Orthorhombic Ag6Cu3Al5Sn from first principles

Ag6Cu3Al5Sn was modelled from Ag2CuIn2 (Fmmm; itself made from Ag by substitution) by replacing In by Sn, then replacing 83.3% of the Sn by Al in an ordered pattern.

Method
The DFT code relaxed the cell in rVV10, with the DFT code's soft PAW datasets, plane waves to 420 eV, Gaussian smearing of 0.1 eV. A copy was also relaxed with r2SCAN+D3(BJ).

Computing times, on virtual CPUs of a shared AMD EPYC server
Method | k-points | One run
rVV10 | 10×10×10 | 4.6 min on 2 CPUs
r2SCAN+D3(BJ) | 10×10×10 | 3 min on 2 CPUs
One run is the wall time to compute the 15-atom cell from scratch, at fixed geometry with those k-points, plus any analysis of its bands, orbitals and charges, which differs between methods.

The density of states is a broadened average over interpolated bands, and can be 20% or more from the value at the Fermi level itself. The geometry comes from the rVV10 functional, which tends to make lattice constants too large, by up to about 3%.

Structure
{"space_group": "Fmm2 (No. 42)", "abc_angstrom": [4.152, 12.469, 19.752], "angles": [90, 90, 90], "sites": [["Cu", "8c", 0, 0.3331, 0.1643], ["Cu", "4a", 0, 0, 0.1646], ["Ag", "8c", 0, 0.17, 0.2571], ["Ag", "4a", 0, 0, 0.7528], ["Ag", "4a", 0, 0, 0.5714], ["Ag", "8c", 0, 0.1665, 0.0727], ["Al", "8c", 0, 0.1697, 0.4745], ["Al", "4a", 0, 0, 0.9754], ["Sn", "4a", 0, 0, 0.3636], ["Al", "8c", 0, 0.3242, 0.3675]]}

Properties
Formation energy (eV/atom): rVV10 gives 0.096, r2SCAN+D3(BJ) gives 0.124
Volume per atom (Å³): rVV10 gives 17.04, r2SCAN+D3(BJ) gives 15.86
Density of states within 0.4 eV of E_F (states/eV per atom): rVV10 gives 0.38, r2SCAN+D3(BJ) gives 0.35

It has no band gap in rVV10.

Stability
In rVV10 it is unstable against its elements.